Relaxed structures: Al2PAs

Biaxial strain was applied to Al2PAs in the (0001) plane. Positive strain is tensile. Indices refer to the conventional cell of the ordered crystal (R-3m). On the cubic axes of the simpler crystal in which P and As aren't told apart, (0001) is of the type {111}. The atoms and the rest of the lattice relaxed, so that the only stress is the imposed one.

Al2PAs (R-3m), -1% biaxial strain in the (0001) plane, relaxed in PBE:
{"group": "R-3m", "cell": {"a": 3.6, "c": 18.419}, "sites": [["Al", "6c", 0, 0, 0.2448], ["As", "3a", 0, 0, 0], ["P", "3b", 0, 0, 0.5]]}

Al2PAs (R-3m), +1% biaxial strain in the (0001) plane, relaxed in PBE:
{"group": "R-3m", "cell": {"a": 3.673, "c": 18.102}, "sites": [["Al", "6c", 0, 0, 0.2453], ["As", "3a", 0, 0, 0], ["P", "3b", 0, 0, 0.5]]}

Al2PAs (R-3m), +2% biaxial strain in the (0001) plane, relaxed in PBE:
{"group": "R-3m", "cell": {"a": 3.709, "c": 17.924}, "sites": [["Al", "6c", 0, 0, 0.2456], ["As", "3a", 0, 0, 0], ["P", "3b", 0, 0, 0.5]]}

Al2PAs (R-3m), +2% biaxial strain in the (0001) plane, other dimensions held, relaxed in PBE:
{"group": "R-3m", "cell": {"a": 3.709, "c": 18.262}, "sites": [["Al", "6c", 0, 0, 0.2452], ["As", "3a", 0, 0, 0], ["P", "3b", 0, 0, 0.5]]}
